Relaxed structures: Cd2SnZn2Te5

One point defect at a time was put into Cd2SnZn2Te5: Zn-on-Cd antisite; Te vacancy (next to 3 Cd and 1 Zn); Te vacancy (next to 2 Zn). The perfect cell has 30 atoms. Its lattice was held, and the atoms relaxed.

Cd2SnZn2Te5 (Cm), relaxed in HSE06:
{"group": "Cm", "cell": {"a": 8.016, "b": 23.138, "c": 4.506, "beta": 124.2}, "sites": [["Cd", "4b", 0.0068, 0.2039, 0.0067], ["Sn", "2a", 0.4967, 0.5, 0.9979], ["Te", "2a", 0.1869, 0.5, 0.188], ["Te", "4b", 0.2487, 0.3053, 0.2486], ["Te", "4b", 0.2798, 0.1094, 0.2793], ["Zn", "4b", 0.4979, 0.1042, 0.9974]]}

Cd2SnZn2Te5 (Cm), relaxed in r2SCAN:
{"group": "Cm", "cell": {"a": 8.008, "b": 23.04, "c": 4.483, "beta": 124.04}, "sites": [["Cd", "4b", 0.0074, 0.2044, 0.0072], ["Sn", "2a", 0.4968, 0.5, 0.9983], ["Te", "2a", 0.1847, 0.5, 0.1861], ["Te", "4b", 0.2484, 0.3061, 0.2481], ["Te", "4b", 0.281, 0.1097, 0.2804], ["Zn", "4b", 0.4974, 0.1039, 0.997]]}

A neutral Zn-on-Cd antisite in Cd2SnZn2Te5 (Cm), 30-atom cell, relaxed in HSE06:
30
Lattice="-4.5059 0 -6.6298 -9.0118 0 6.6298 2.2529 11.5692 3.3149" pbc="T T T"
Te -4.472 2.676 -4.821
Zn -6.725 2.459 -3.366
Zn -2.256 2.438 -3.309
Cd -2.265 6.769 -3.294
Te -6.706 0.012 -2.152
Te -6.749 4.517 -1.653
Te -2.159 4.488 -1.564
Te -2.253 9.004 -1.532
Zn -4.496 9.159 -0.064
Sn -8.947 0.009 -0.032
Sn -4.513 0.036 -0.049
Sn -0.067 0.034 0
Cd -9.023 4.696 0.05
Zn 0.001 4.701 0.049
Cd -4.489 4.714 0.071
Te -0.028 11.532 1.199
Te 0.002 6.938 1.562
Te -9.004 7.052 1.646
Te -4.519 7.084 1.645
Te -9.009 2.512 1.881
Te -4.536 2.558 1.921
Cd -2.24 6.841 3.325
Zn -6.785 2.433 3.386
Cd -6.763 6.843 3.386
Te -6.859 4.527 5.064
Te -2.258 9.059 5.124
Te -6.755 9.063 5.165
Zn -9.03 9.097 6.59
Zn -4.5 9.16 6.622
Te -4.532 11.558 7.958

A neutral Zn-on-Cd antisite in Cd2SnZn2Te5 (Cm), 30-atom cell, relaxed in PBEsol:
30
Lattice="-4.4475 0 -6.5682 -8.8949 0 6.5682 2.2237 11.3991 3.2841" pbc="T T T"
Te -4.403 2.653 -4.778
Zn -6.631 2.419 -3.354
Zn -2.227 2.393 -3.272
Cd -2.235 6.65 -3.272
Te -6.618 0.016 -2.177
Te -6.661 4.439 -1.648
Te -2.127 4.409 -1.545
Te -2.219 8.858 -1.518
Zn -4.434 9.027 -0.077
Sn -8.805 0.01 -0.027
Sn -4.475 0.041 -0.043
Sn -0.09 0.039 0.022
Zn 0.004 4.641 0.038
Zn -0.023 8.968 -0.033
Cd -8.9 4.624 0.05
Cd -4.436 4.649 0.066
Te -0.043 11.363 1.174
Te 0.001 6.836 1.541
Te -8.88 6.954 1.63
Te -4.462 6.993 1.622
Te -8.89 2.47 1.876
Te -4.483 2.518 1.908
Cd -2.213 6.739 3.292
Zn -6.697 2.383 3.37
Cd -6.669 6.746 3.36
Te -6.768 4.456 5.019
Te -6.667 8.937 5.134
Te -2.233 8.928 5.083
Zn -4.44 9.039 6.574
Te -4.476 11.389 7.899

A neutral Zn-on-Cd antisite in Cd2SnZn2Te5 (Cm), 30-atom cell, relaxed in r2SCAN:
30
Lattice="-4.4826 0 -6.6353 -8.9652 0 6.6353 2.2413 11.5201 3.3177" pbc="T T T"
Te -4.44 2.685 -4.817
Zn -6.686 2.449 -3.381
Zn -2.245 2.418 -3.306
Cd -2.255 6.71 -3.303
Te -6.663 0.013 -2.197
Te -6.712 4.484 -1.659
Te -2.143 4.445 -1.554
Te -2.24 8.948 -1.543
Sn -4.5 0.047 -0.06
Zn -4.471 9.128 -0.087
Sn -8.872 0.012 -0.03
Sn -0.088 0.037 0.011
Cd -8.971 4.678 0.059
Cd -4.469 4.704 0.081
Zn 0.002 4.684 0.051
Te -0.038 11.473 1.178
Te -0.001 6.912 1.549
Te -8.952 7.037 1.645
Te -4.498 7.081 1.637
Te -8.961 2.503 1.903
Te -4.521 2.557 1.942
Cd -2.231 6.807 3.327
Zn -6.752 2.413 3.408
Cd -6.723 6.809 3.396
Te -6.828 4.497 5.078
Te -2.253 9.028 5.126
Te -6.719 9.027 5.179
Zn -8.989 9.056 6.587
Zn -4.477 9.134 6.633
Te -4.508 11.506 7.984

A neutral Zn-on-Cd antisite in Cd2SnZn2Te5 (Cm), 30-atom cell, relaxed in r2SCAN+D3(BJ):
30
Lattice="-4.4496 0 -6.6044 -8.8992 0 6.6044 2.2248 11.4581 3.3022" pbc="T T T"
Te -4.398 2.693 -4.797
Zn -6.631 2.439 -3.379
Zn -2.231 2.4 -3.287
Cd -2.24 6.638 -3.298
Te -6.6 0.011 -2.227
Te -6.66 4.455 -1.652
Te -2.218 8.875 -1.559
Te -2.13 4.408 -1.537
Sn -4.472 0.055 -0.072
Zn -4.433 9.077 -0.112
Sn -8.773 0.016 -0.023
Sn -0.121 0.037 0.035
Zn 0.002 4.676 0.047
Cd -8.897 4.655 0.064
Cd -4.442 4.685 0.09
Te -0.043 11.403 1.151
Te -0.006 6.882 1.541
Te -8.881 7.001 1.639
Te -4.464 7.056 1.623
Te -8.892 2.493 1.905
Te -4.496 2.549 1.944
Cd -2.219 6.767 3.316
Zn -6.704 2.391 3.415
Cd -6.666 6.768 3.382
Te -6.773 4.477 5.06
Te -2.247 8.985 5.096
Te -6.668 8.98 5.156
Zn -8.929 9.004 6.546
Zn -4.446 9.096 6.616
Te -4.482 11.443 7.99

A neutral Te vacancy (next to 3 Cd and 1 Zn) in Cd2SnZn2Te5 (Cm), 30-atom cell, relaxed in HSE06:
29
Lattice="-4.5059 0 -6.6298 -9.0118 0 6.6298 2.2529 11.5692 3.3149" pbc="T T T"
Te -4.473 2.442 -4.547
Zn -6.821 2.357 -3.154
Cd -2.193 7.038 -3.068
Te -7.141 0.038 -1.745
Te -1.828 0.047 -1.658
Te -7.067 4.482 -1.572
Te -1.96 4.575 -1.579
Te -2.231 9.257 -1.177
Cd -4.523 4.699 -0.226
Cd -10.056 4.768 -0.189
Zn -4.575 9.269 0.193
Sn -12.999 0.064 0.305
Zn 0.126 9.23 0.253
Te -4.336 2.437 1.554
Te -9.141 2.546 1.573
Te -9.114 7.049 1.615
Te -4.436 6.975 1.605
Te 0.083 7.038 1.778
Zn -6.746 1.851 2.317
Cd -6.781 7.304 3.053
Sn -2.191 11.417 3.247
Sn -7.377 11.553 3.279
Cd -2.206 6.747 3.409
Zn -11.111 2.375 3.477
Te -6.89 0.058 4.128
Te -6.748 9.032 5.208
Te -2.168 8.99 5.197
Cd -8.366 4.71 6.622
Zn -4.439 9.126 6.581

A neutral Te vacancy (next to 3 Cd and 1 Zn) in Cd2SnZn2Te5 (Cm), 30-atom cell, relaxed in PBEsol:
29
Lattice="-4.4475 0 -6.5682 -8.8949 0 6.5682 2.2237 11.3991 3.2841" pbc="T T T"
Te -4.416 2.459 -4.491
Zn -6.755 2.301 -3.13
Cd -2.152 6.949 -3.03
Te -7.076 0.046 -1.699
Te -1.788 0.069 -1.669
Te -1.919 4.508 -1.563
Te -7.014 4.404 -1.55
Te -2.194 9.127 -1.14
Cd -9.924 4.72 -0.257
Cd -4.469 4.635 -0.238
Zn -4.512 9.152 0.229
Sn -12.801 0.083 0.335
Zn 0.138 9.127 0.257
Te -4.258 2.371 1.5
Te -9.037 2.519 1.518
Te -8.985 6.911 1.599
Te -4.367 6.867 1.595
Te 0.097 6.945 1.753
Zn -6.657 1.781 2.222
Cd -6.686 7.154 3.077
Sn -2.167 11.21 3.176
Sn -7.372 11.359 3.288
Zn -10.955 2.345 3.43
Cd -2.165 6.643 3.382
Te -6.863 0.065 4.08
Te -6.634 8.921 5.179
Te -2.124 8.852 5.171
Cd -8.254 4.65 6.553
Zn -4.35 8.985 6.56

A neutral Te vacancy (next to 3 Cd and 1 Zn) in Cd2SnZn2Te5 (Cm), 30-atom cell, relaxed in r2SCAN:
29
Lattice="-4.4826 0 -6.6353 -8.9652 0 6.6353 2.2413 11.5201 3.3177" pbc="T T T"
Te -4.455 2.454 -4.537
Zn -6.797 2.324 -3.158
Cd -2.184 7.016 -3.071
Te -7.115 0.035 -1.739
Te -1.827 0.055 -1.676
Te -7.05 4.444 -1.579
Te -1.94 4.551 -1.586
Te -2.222 9.225 -1.166
Cd -9.975 4.743 -0.238
Cd -4.5 4.69 -0.234
Zn -4.558 9.24 0.205
Sn -12.917 0.076 0.325
Zn 0.123 9.207 0.257
Te -4.312 2.437 1.558
Te -9.091 2.548 1.588
Te -9.067 7.016 1.608
Te -4.41 6.954 1.606
Te 0.086 7.011 1.759
Zn -6.707 1.832 2.311
Cd -6.75 7.253 3.073
Sn -2.188 11.361 3.254
Sn -7.383 11.502 3.317
Cd -2.188 6.704 3.406
Zn -11.057 2.365 3.478
Te -6.856 0.059 4.126
Te -2.151 8.931 5.213
Te -6.71 8.992 5.223
Cd -8.286 4.695 6.591
Zn -4.404 9.088 6.594

A neutral Te vacancy (next to 3 Cd and 1 Zn) in Cd2SnZn2Te5 (Cm), 30-atom cell, relaxed in r2SCAN+D3(BJ):
29
Lattice="-4.4496 0 -6.6044 -8.8992 0 6.6044 2.2248 11.4581 3.3022" pbc="T T T"
Te -4.432 2.471 -4.535
Zn -6.751 2.313 -3.15
Cd -2.167 6.983 -3.061
Te -7.059 0.037 -1.733
Te -1.826 0.061 -1.682
Te -7.003 4.416 -1.561
Te -1.924 4.529 -1.584
Te -2.214 9.171 -1.157
Cd -9.873 4.735 -0.318
Cd -4.462 4.691 -0.223
Zn -4.527 9.183 0.222
Sn -12.834 0.081 0.324
Zn 0.122 9.158 0.254
Te -4.282 2.452 1.562
Te -9.04 2.558 1.561
Te -8.986 6.95 1.608
Te -4.387 6.913 1.625
Te 0.09 6.959 1.733
Zn -6.671 1.852 2.305
Cd -6.706 7.12 3.137
Sn -2.177 11.303 3.26
Sn -7.327 11.435 3.309
Zn -10.988 2.359 3.447
Cd -2.16 6.654 3.386
Te -6.805 0.07 4.106
Te -6.649 8.935 5.212
Te -2.129 8.86 5.197
Cd -8.21 4.684 6.502
Zn -4.359 9.03 6.589

A neutral Te vacancy (next to 2 Zn) in Cd2SnZn2Te5 (Cm), 30-atom cell, relaxed in HSE06:
29
Lattice="-4.5059 0 -6.6298 -9.0118 0 6.6298 2.2529 11.5692 3.3149" pbc="T T T"
Te -4.393 2.203 -4.762
Zn -6.451 2.358 -3.152
Zn -2.258 2.424 -3.176
Cd -2.174 7.066 -3.079
Sn -1.595 0 -2.212
Te -6.642 4.564 -1.596
Te -2.136 4.58 -1.599
Te -6.331 0 -1.483
Te -2.141 9.366 -1.447
Sn -9.116 0 -0.175
Cd -9.028 4.679 -0.048
Sn -3.848 0 0.139
Zn -0.005 9.145 0.139
Cd 0.079 4.503 0.236
Cd -4.367 4.554 0.167
Zn -4.198 9.211 0.163
Te -9.043 7.097 1.547
Te -9.015 2.357 1.682
Te -4.389 7.005 1.719
Te 0.117 6.989 1.715
Te -4.401 2.209 2.012
Cd -6.775 6.89 3.267
Zn -6.927 2.169 3.382
Cd -2.114 7.016 3.482
Te -7.651 0 4.83
Te -6.79 4.472 4.862
Te -6.762 9.213 4.997
Te -2.148 9.36 5.327
Zn -4.674 9.4 6.697

A neutral Te vacancy (next to 2 Zn) in Cd2SnZn2Te5 (Cm), 30-atom cell, relaxed in PBEsol:
29
Lattice="-4.4475 0 -6.5682 -8.8949 0 6.5682 2.2237 11.3991 3.2841" pbc="T T T"
Te -4.338 2.114 -4.748
Zn -2.244 2.381 -3.152
Zn -6.369 2.297 -3.131
Cd -2.147 6.98 -3.057
Sn -1.61 0 -2.159
Te -6.55 4.475 -1.585
Te -2.111 4.516 -1.602
Te -6.249 0 -1.506
Te -2.115 9.285 -1.464
Sn -9.037 0 -0.185
Cd -8.908 4.603 -0.04
Sn -3.768 0 0.113
Zn -0.02 9.018 0.132
Cd 0.076 4.419 0.227
Cd -4.308 4.492 0.175
Zn -4.145 9.102 0.153
Te -8.925 7.002 1.527
Te -8.917 2.322 1.704
Te -4.326 6.924 1.699
Te 0.112 6.883 1.682
Te -4.34 2.193 2.012
Cd -6.685 6.796 3.245
Zn -6.809 2.123 3.352
Cd -2.084 6.907 3.459
Te -7.508 0 4.832
Te -6.701 4.397 4.811
Te -6.693 9.077 4.988
Te -2.116 9.206 5.296
Zn -4.586 9.276 6.636

A neutral Te vacancy (next to 2 Zn) in Cd2SnZn2Te5 (Cm), 30-atom cell, relaxed in r2SCAN:
29
Lattice="-4.4826 0 -6.6353 -8.9652 0 6.6353 2.2413 11.5201 3.3177" pbc="T T T"
Te -4.375 2.177 -4.777
Zn -6.407 2.338 -3.154
Zn -2.252 2.389 -3.186
Cd -2.168 7.039 -3.089
Sn -1.636 0 -2.177
Te -6.6 4.531 -1.602
Te -2.129 4.546 -1.624
Te -6.27 0 -1.499
Te -2.134 9.343 -1.459
Sn -9.076 0 -0.185
Cd -8.982 4.663 -0.05
Zn -0.011 9.131 0.132
Sn -3.799 0 0.151
Cd -4.336 4.531 0.176
Cd 0.073 4.481 0.229
Zn -4.166 9.182 0.164
Te -8.998 7.083 1.534
Te -8.977 2.349 1.693
Te -4.358 6.989 1.715
Te 0.113 6.974 1.693
Te -4.375 2.202 2.039
Cd -6.741 6.857 3.268
Zn -6.896 2.143 3.388
Cd -2.094 6.989 3.494
Te -7.603 0 4.857
Te -6.756 4.438 4.852
Te -6.736 9.171 5.011
Te -2.133 9.319 5.356
Zn -4.655 9.377 6.706

A neutral Te vacancy (next to 2 Zn) in Cd2SnZn2Te5 (Cm), 30-atom cell, relaxed in r2SCAN+D3(BJ):
29
Lattice="-4.4496 0 -6.6044 -8.8992 0 6.6044 2.2248 11.4581 3.3022" pbc="T T T"
Te -4.351 2.14 -4.779
Zn -2.243 2.372 -3.186
Zn -6.357 2.317 -3.135
Cd -2.159 7.007 -3.076
Sn -1.624 0 -2.166
Te -6.544 4.502 -1.592
Te -2.119 4.522 -1.63
Te -6.211 0 -1.488
Te -2.127 9.318 -1.477
Sn -9.011 0 -0.2
Cd -8.917 4.64 -0.049
Zn -0.019 9.086 0.116
Sn -3.747 0 0.168
Cd -4.298 4.506 0.188
Cd 0.066 4.451 0.226
Zn -4.133 9.141 0.168
Te -8.935 7.046 1.525
Te -8.911 2.333 1.682
Te 0.106 6.936 1.672
Te -4.319 6.956 1.71
Te -4.344 2.195 2.048
Cd -6.692 6.819 3.253
Zn -6.842 2.125 3.377
Cd -2.073 6.952 3.49
Te -6.71 4.412 4.827
Te -7.551 0 4.858
Te -6.686 9.125 4.984
Te -2.119 9.263 5.35
Zn -4.618 9.333 6.68
